Relaxed structures: BePbSTe

In BePbSTe, every Be atom was replaced by Cu or Sn. Each began in the structure of BePbSTe, and the atoms and the lattice relaxed within its symmetry.

BePbSTe (R3m), unstable to distortion according to a learned potential, relaxed in rev-vdW-DF2 (Quantum ESPRESSO):
{"group": "R3m", "cell": {"a": 3.415, "c": 27.517}, "sites": [["Be", "3a", 0, 0, 0.9938], ["Pb", "3a", 0, 0, 0.5343], ["S", "3a", 0, 0, 0.6366], ["Te", "3a", 0, 0, 0.0853]]}

SnPbSTe (R3m), unstable to distortion according to a learned potential, relaxed in rev-vdW-DF2 (Quantum ESPRESSO):
{"group": "R3m", "cell": {"a": 4.126, "c": 30.669}, "sites": [["Pb", "3a", 0, 0, 0.4899], ["S", "3a", 0, 0, 0.3767], ["Sn", "3a", 0, 0, 0.0012], ["Te", "3a", 0, 0, 0.8822]]}
